Trigonal Mo2CoNi2Si4 from first principles

The starting structure is that of NiSi2 (Fm-3m), with 1/3 of the Si replaced by Mo and 1/3 of the Ni replaced by Co in one ordered arrangement.

How was it computed?
Structure relaxed by r2SCAN in our DFT code. Relaxed separately: the hybrid HSE06 (our DFT code) and PBEsol (our DFT code).

Computing times, on virtual CPUs of a shared AMD EPYC server
Method | k-points | One run
r2SCAN (our DFT code) | 9×9×3 | 47 s on 1 CPU
r2SCAN (VASP) | 9×9×3 | not given
PBEsol (our DFT code) | 9×9×3 | 30 s on 1 CPU
r2SCAN+SOC (VASP) | 9×9×3 | not given
SCAN (VASP) | 9×9×3 | not given
MGGAC (VASP) | 9×9×3 | not given
HSE06 (our DFT code) | 9×9×3 | 68 s on 4 CPUs
One run is the wall time to compute the 9-atom cell from scratch, at fixed geometry with those k-points, plus any analysis of its bands, orbitals and charges, which differs between methods.

A machine-learned potential finds that this structure, once disturbed, distorts and gains at least 43 meV per atom. The properties listed below are for a state with no moment on Co or Ni. HSE06 tends to make a metal's bands too wide and its moments too large, so a GGA is often nearer to measurement. The density of states is a broadened average over interpolated bands, and can be 20% or more from the value at the Fermi level itself.

Where are the atoms?
The crystal is trigonal (P3m1). Its primitive cell in JSON:
{"lattice_angstrom": [[3.6945, 0.0, 0.0], [-1.8473, 3.1995, 0.0], [0.0, 0.0, 10.541]], "species": ["Si", "Si", "Si", "Si", "Co", "Ni", "Ni", "Mo", "Mo"], "fractional": [[0.6667, 0.3333, 0.9221], [0.6667, 0.3333, 0.4037], [0.0, 0.0, 0.2448], [0.3333, 0.6667, 0.1087], [0.3333, 0.6667, 0.329], [0.0, 0.0, 0.0237], [0.6667, 0.3333, 0.6337], [0.0, 0.0, 0.7727], [0.3333, 0.6667, 0.5617]]}

What does the calculation predict?
Method | Formation energy (eV/atom) | Volume per atom (Å³) | Bulk modulus (GPa) | Density of states at E_F (states/eV per atom)
r2SCAN | −0.063 | 13.84 | n/a | 0.43
HSE06 | 0.006 | 13.69 | n/a | 0.31
PBEsol | −0.154 | 13.73 | 192 | 0.46

It has no band gap in r2SCAN, and the states at the Fermi level are mainly Mo d and Ni d. It has none in HSE06 either.

What is known of its stability?
At 0 K, the machine-learned potential PET-OMat-S finds it unstable, with imaginary vibration in a supercell of 36 atoms (down to 59i cm⁻¹).